Relaxed structures: Mn4Al11

Biaxial strain was applied to Mn4Al11 in the (100) plane. Positive strain is tensile. The atoms and the rest of the lattice relaxed, so that the only stress is the imposed one.

Mn4Al11 (P-1), +1.2% biaxial strain in the (100) plane, spin-polarized, relaxed in PBE (VASP):
{"group": "P-1", "cell": {"a": 4.998, "b": 5.105, "c": 8.874, "alpha": 74.7, "beta": 89.94, "gamma": 79.23}, "sites": [["Al", "1a", 0, 0, 0], ["Al", "2i", 0.053, 0.8261, 0.3224], ["Al", "2i", 0.1545, 0.5309, 0.8739], ["Al", "2i", 0.1946, 0.2745, 0.3686], ["Al", "2i", 0.4292, 0.332, 0.6262], ["Al", "2i", 0.4928, 0.1083, 0.1261], ["Mn", "2i", 0.2877, 0.8522, 0.5974], ["Mn", "2i", 0.3349, 0.6113, 0.1334]]}

Mn4Al11 (P-1), +2.4% biaxial strain in the (100) plane, spin-polarized, relaxed in PBE (VASP):
{"group": "P-1", "cell": {"a": 4.971, "b": 5.166, "c": 8.979, "alpha": 74.7, "beta": 89.84, "gamma": 78.9}, "sites": [["Al", "1a", 0, 0, 0], ["Al", "2i", 0.054, 0.8323, 0.3199], ["Al", "2i", 0.1538, 0.5301, 0.8747], ["Al", "2i", 0.1897, 0.2791, 0.3695], ["Al", "2i", 0.426, 0.3354, 0.6261], ["Al", "2i", 0.4922, 0.1091, 0.1271], ["Mn", "2i", 0.2898, 0.8538, 0.596], ["Mn", "2i", 0.3343, 0.6115, 0.1336]]}

Mn4Al11 (P-1), +3.6% biaxial strain in the (100) plane, spin-polarized, relaxed in PBE (VASP):
{"group": "P-1", "cell": {"a": 4.947, "b": 5.227, "c": 9.085, "alpha": 74.7, "beta": 88.95, "gamma": 78.95}, "sites": [["Al", "1a", 0, 0, 0], ["Al", "2i", 0.0585, 0.8447, 0.3163], ["Al", "2i", 0.1566, 0.5315, 0.8774], ["Al", "2i", 0.1636, 0.2963, 0.3739], ["Al", "2i", 0.4167, 0.3451, 0.6291], ["Al", "2i", 0.4841, 0.1102, 0.128], ["Mn", "2i", 0.316, 0.8651, 0.5926], ["Mn", "2i", 0.3311, 0.6129, 0.1327]]}

Mn4Al11 (P-1), +3.6% biaxial strain in the (100) plane, spin-polarized, relaxed in r2SCAN (VASP) (doubtful):
{"group": "P-1", "cell": {"a": 4.947, "b": 5.273, "c": 9.114, "alpha": 74.62, "beta": 88.22, "gamma": 78.77}, "sites": [["Al", "1a", 0, 0, 0], ["Al", "2i", 0.0612, 0.8548, 0.3085], ["Al", "2i", 0.1445, 0.5457, 0.8737], ["Al", "2i", 0.1501, 0.3026, 0.3807], ["Al", "2i", 0.4083, 0.3463, 0.63], ["Al", "2i", 0.4757, 0.103, 0.127], ["Mn", "2i", 0.3282, 0.8633, 0.594], ["Mn", "2i", 0.3429, 0.6002, 0.1314]]}

Mn4Al11 (P-1), +3.6% biaxial strain in the (100) plane, other dimensions held, spin-polarized, relaxed in PBE (VASP) (doubtful):
{"group": "P-1", "cell": {"a": 5.031, "b": 5.227, "c": 9.085, "alpha": 105.3, "beta": 90.07, "gamma": 100.79}, "sites": [["Al", "1a", 0, 0, 0], ["Al", "2i", 0.0578, 0.1628, 0.3197], ["Al", "2i", 0.1589, 0.4703, 0.8786], ["Al", "2i", 0.1706, 0.7098, 0.3711], ["Al", "2i", 0.4184, 0.6563, 0.6286], ["Al", "2i", 0.4876, 0.8914, 0.1275], ["Mn", "2i", 0.3127, 0.1352, 0.5935], ["Mn", "2i", 0.3311, 0.388, 0.1334]]}
